Relaxed structures: Mg3Au2Zn

One point defect at a time was put into Mg3Au2Zn: Mg vacancy (next to 4 Au, 6 Mg and 4 Zn); Au vacancy. The perfect cell has 24 atoms. Its lattice was held, and the atoms relaxed.

Mg3Au2Zn (P4/mmm), relaxed in BEEF-vdW (VASP):
{"group": "P4/mmm", "cell": {"a": 3.376, "c": 9.723}, "sites": [["Au", "2h", 0.5, 0.5, 0.1703], ["Mg", "1a", 0, 0, 0], ["Mg", "2g", 0, 0, 0.3325], ["Zn", "1d", 0.5, 0.5, 0.5]]}

A neutral Mg vacancy (next to 4 Au, 6 Mg and 4 Zn) in Mg3Au2Zn (P4/mmm), 24-atom cell, relaxed in r2SCAN (our DFT code):
{"group": "I4mm", "cell": {"a": 6.635, "c": 19.034}, "sites": [["Au", "8c", 0.243, 0.243, 0.9109], ["Au", "8c", 0.245, 0.245, 0.0814], ["Mg", "2a", 0, 0, 0.1687], ["Mg", "2a", 0, 0, 0.3296], ["Mg", "2a", 0, 0, 0.493], ["Mg", "2a", 0, 0, 0.6545], ["Mg", "2a", 0, 0, 0.9951], ["Mg", "4b", 0, 0.5, 0.1686], ["Mg", "4b", 0, 0.5, 0.3351], ["Mg", "4b", 0, 0.5, 0.4984], ["Zn", "8c", 0.202, 0.202, 0.7628]]}

A neutral Mg vacancy (next to 4 Au, 6 Mg and 4 Zn) in Mg3Au2Zn (P4/mmm), 24-atom cell, relaxed in PBEsol (our DFT code):
{"group": "I4mm", "cell": {"a": 6.623, "c": 18.907}, "sites": [["Au", "8c", 0.2422, 0.2422, 0.9109], ["Au", "8c", 0.2447, 0.2447, 0.0811], ["Mg", "2a", 0, 0, 0.1691], ["Mg", "2a", 0, 0, 0.3299], ["Mg", "2a", 0, 0, 0.4929], ["Mg", "2a", 0, 0, 0.6544], ["Mg", "2a", 0, 0, 0.995], ["Mg", "4b", 0, 0.5, 0.1684], ["Mg", "4b", 0, 0.5, 0.3351], ["Mg", "4b", 0, 0.5, 0.4982], ["Zn", "8c", 0.2018, 0.2018, 0.7631]]}

A neutral Mg vacancy (next to 4 Au, 6 Mg and 4 Zn) in Mg3Au2Zn (P4/mmm), 24-atom cell, relaxed in BEEF-vdW (VASP):
{"group": "I4mm", "cell": {"a": 6.751, "c": 19.447}, "sites": [["Au", "8c", 0.2439, 0.2439, 0.0829], ["Au", "8c", 0.2466, 0.2466, 0.9118], ["Mg", "2a", 0, 0, 0.1707], ["Mg", "2a", 0, 0, 0.3292], ["Mg", "2a", 0, 0, 0.4947], ["Mg", "2a", 0, 0, 0.6551], ["Mg", "2a", 0, 0, 0.9941], ["Mg", "4b", 0, 0.5, 0.1685], ["Mg", "4b", 0, 0.5, 0.3351], ["Mg", "4b", 0, 0.5, 0.4988], ["Zn", "8c", 0.2103, 0.2103, 0.7594]]}

A neutral Au vacancy in Mg3Au2Zn (P4/mmm), 24-atom cell, relaxed in r2SCAN (our DFT code):
{"group": "I4mm", "cell": {"a": 6.635, "c": 19.034}, "sites": [["Au", "2a", 0, 0, 0.3312], ["Au", "2a", 0, 0, 0.6623], ["Au", "2a", 0, 0, 0.8378], ["Au", "4b", 0, 0.5, 0.1653], ["Au", "4b", 0, 0.5, 0.3345], ["Mg", "8c", 0.2435, 0.2435, 0.0855], ["Mg", "8c", 0.2457, 0.2457, 0.4156], ["Mg", "8c", 0.2496, 0.2496, 0.2491], ["Zn", "2a", 0, 0, 0.5045], ["Zn", "2a", 0, 0, 0.9964], ["Zn", "4b", 0, 0.5, 0.0009]]}

A neutral Au vacancy in Mg3Au2Zn (P4/mmm), 24-atom cell, relaxed in PBEsol (our DFT code):
{"group": "I4mm", "cell": {"a": 6.623, "c": 18.907}, "sites": [["Au", "2a", 0, 0, 0.1623], ["Au", "2a", 0, 0, 0.3373], ["Au", "2a", 0, 0, 0.832], ["Au", "4b", 0, 0.5, 0.1655], ["Au", "4b", 0, 0.5, 0.3341], ["Mg", "8c", 0.2423, 0.2423, 0.5857], ["Mg", "8c", 0.2457, 0.2457, 0.9155], ["Mg", "8c", 0.2491, 0.2491, 0.749], ["Zn", "2a", 0, 0, 0.0052], ["Zn", "2a", 0, 0, 0.4956], ["Zn", "4b", 0, 0.5, 0.001]]}

A neutral Au vacancy in Mg3Au2Zn (P4/mmm), 24-atom cell, relaxed in BEEF-vdW (VASP):
{"group": "I4mm", "cell": {"a": 6.751, "c": 19.447}, "sites": [["Au", "2a", 0, 0, 0.3293], ["Au", "2a", 0, 0, 0.6618], ["Au", "2a", 0, 0, 0.8373], ["Au", "4b", 0, 0.5, 0.1653], ["Au", "4b", 0, 0.5, 0.3352], ["Mg", "8c", 0.2424, 0.2424, 0.0857], ["Mg", "8c", 0.2455, 0.2455, 0.4158], ["Mg", "8c", 0.2498, 0.2498, 0.2488], ["Zn", "2a", 0, 0, 0.5045], ["Zn", "2a", 0, 0, 0.9983], ["Zn", "4b", 0, 0.5, 0.0005]]}
